Relaxed structures: In2SeS

In In2SeS, one S atom in 7 was replaced by As or Te. All runs used one cell of 28 atoms, in which the atoms and the lattice relaxed.

In2SeS (R3m), relaxed in PBE+D3(BJ) (VASP):
{"group": "R3m", "cell": {"a": 3.955, "c": 24.625}, "sites": [["In", "3a", 0, 0, 0.0012], ["In", "3a", 0, 0, 0.1147], ["S", "3a", 0, 0, 0.8278], ["Se", "3a", 0, 0, 0.614]]}

As substituting for S in In2SeS (R3m), 1 in 7, relaxed in PBE+D3(BJ) (VASP):
{"group": "R3", "cell": {"a": 10.555, "c": 24.202}, "sites": [["As", "3a", 0, 0, 0.4096], ["In", "3a", 0, 0, 0.5717], ["In", "3a", 0, 0, 0.6863], ["In", "9b", 0.0481, 0.2411, 0.2401], ["In", "9b", 0.0483, 0.2369, 0.3568], ["In", "9b", 0.1409, 0.7112, 0.6852], ["In", "9b", 0.1427, 0.7139, 0.5699], ["S", "9b", 0.043, 0.2329, 0.0649], ["S", "9b", 0.1419, 0.7094, 0.399], ["Se", "3a", 0, 0, 0.1879], ["Se", "9b", 0.0476, 0.2396, 0.8501], ["Se", "9b", 0.1452, 0.7157, 0.1836]]}

Te substituting for S in In2SeS (R3m), 1 in 7, relaxed in PBE+D3(BJ) (VASP):
{"group": "R3", "cell": {"a": 10.539, "c": 24.956}, "sites": [["In", "3a", 0, 0, 0.3158], ["In", "3a", 0, 0, 0.4277], ["In", "9b", 0.0429, 0.8079, 0.9817], ["In", "9b", 0.0454, 0.81, 0.0939], ["In", "9b", 0.1322, 0.4154, 0.3154], ["In", "9b", 0.1387, 0.4258, 0.4271], ["S", "9b", 0.0429, 0.8093, 0.2697], ["S", "9b", 0.1425, 0.4341, 0.6019], ["Se", "3a", 0, 0, 0.8108], ["Se", "9b", 0.0469, 0.8071, 0.4796], ["Se", "9b", 0.1426, 0.4303, 0.8144], ["Te", "3a", 0, 0, 0.5908]]}
